Relaxed structures: InGa3AsPSb2

Films of InGa3AsPSb2 with (010) faces were cut to different thicknesses. Each has the bulk's composition, and bare surfaces. Indices refer to the conventional cell of the ordered crystal (Cm). The in-plane lattice was held at the bulk's, and all atoms relaxed.

The (010) surface of InGa3AsPSb2 (Cm), 4.2 Å film, relaxed in PBEsol:
16
Lattice="7.2639 0.0002 0 -2.3932 13.7273 0 0 0 15.0988" pbc="T T F"
Sb 6.166 4.441 5.967
Sb 3.824 7.96 6.178
As 1.459 11.369 6.32
P 1.455 0.789 6.503
In 1.067 3.176 7.224
Ga 5.969 6.773 7.162
Ga 3.383 10.296 7.337
Ga 1.009 13.538 7.344
Ga 4.58 3.432 7.762
Ga 2.206 6.674 7.755
In -0.13 10.039 7.875
Ga 4.772 13.637 7.936
P 0.258 7.653 8.596
As 2.655 4.505 8.778
Sb 5.021 1.097 8.921
Sb 4.97 11.304 9.132

The (010) surface of InGa3AsPSb2 (Cm), 6.3 Å film, relaxed in PBEsol:
24
Lattice="7.2639 0.0002 0 -2.3932 13.7273 0 0 0 17.1976" pbc="T T F"
Sb 6.002 4.338 6.142
Sb 3.556 7.702 6.234
As 1.156 11.198 6.224
P 1.336 0.71 6.44
In 1.202 3.201 6.847
Ga 3.274 10.24 6.863
Ga 1.027 13.523 6.947
Ga 5.941 6.825 6.984
Ga 0.432 0.255 8.599
Sb 5.103 1.039 8.599
Ga 5.067 3.732 8.599
As 2.697 4.474 8.599
Ga 2.496 6.964 8.599
P 0.182 7.707 8.599
In 0.253 10.306 8.599
Sb 4.906 11.347 8.599
Ga 5.941 6.825 10.213
Ga 3.274 10.24 10.335
Ga 1.027 13.523 10.251
In 1.202 3.201 10.35
P 1.336 0.71 10.757
Sb 3.556 7.702 10.963
As 1.156 11.198 10.973
Sb 6.002 4.338 11.056

The (010) surface of InGa3AsPSb2 (Cm), 8.4 Å film, relaxed in PBEsol:
32
Lattice="7.2639 0.0002 0 -2.3932 13.7273 0 0 0 19.2964" pbc="T T F"
Sb 5.986 4.383 6.041
Sb 3.617 7.726 6.243
As 1.207 11.192 6.153
P 1.268 0.685 6.516
In 1.054 3.158 6.993
Ga 3.273 10.241 6.967
Ga 0.951 13.46 7.013
Ga 5.933 6.781 7.119
Ga 4.882 3.619 8.341
In 0.24 10.257 8.445
Ga 2.454 6.911 8.504
Ga 0.272 0.17 8.589
Sb 4.972 0.978 8.626
As 2.591 4.431 8.663
P 0.189 7.69 8.669
Sb 4.904 11.275 8.725
P 1.386 0.827 10.627
Sb 6.1 4.411 10.572
As 1.394 11.294 10.633
Ga -0.925 7.034 10.707
Sb 3.776 7.841 10.671
Ga 3.65 0.048 10.792
In 1.437 3.393 10.852
Ga 3.685 10.482 10.956
Ga 4.736 13.645 12.177
Ga 4.47 3.377 12.33
Ga 2.148 6.597 12.283
In -0.142 10.022 12.303
P 0.071 7.549 12.781
Sb 4.814 0.862 13.053
As 2.403 4.328 13.143
Sb 4.789 11.247 13.255

The (010) surface of InGa3AsPSb2 (Cm), 10.5 Å film, relaxed in PBEsol:
40
Lattice="7.2639 0.0002 0 -2.3932 13.7273 0 0 0 21.3951" pbc="T T F"
Sb 5.961 4.363 6.103
Sb 3.581 7.698 6.243
As 1.125 11.163 6.182
P 1.244 0.645 6.563
In 1.052 3.122 6.947
Ga 3.218 10.221 6.894
Ga 0.939 13.441 7.018
Ga 5.899 6.775 7.139
Ga 4.909 3.635 8.446
Ga 2.427 6.898 8.515
In 0.186 10.245 8.504
Sb 4.991 0.981 8.591
As 2.602 4.43 8.558
Sb 4.863 11.283 8.595
Ga 0.279 0.169 8.671
P 0.159 7.679 8.696
Ga 3.641 0.025 10.698
P 1.388 0.819 10.698
In 1.478 3.388 10.698
Sb 6.112 4.373 10.698
Ga -0.987 7.01 10.698
Sb 3.682 7.762 10.698
Ga 3.574 10.394 10.698
As 1.294 11.26 10.698
Ga 0.279 0.169 12.724
P 0.159 7.679 12.7
Sb 4.991 0.981 12.804
As 2.602 4.43 12.837
Sb 4.863 11.283 12.8
Ga 4.909 3.635 12.949
Ga 2.427 6.898 12.88
In 0.186 10.245 12.891
Ga 5.899 6.775 14.256
In 1.052 3.122 14.448
Ga 0.939 13.441 14.377
Ga 3.218 10.221 14.501
P 1.244 0.645 14.832
Sb 3.581 7.698 15.152
As 1.125 11.163 15.213
Sb 5.961 4.363 15.293
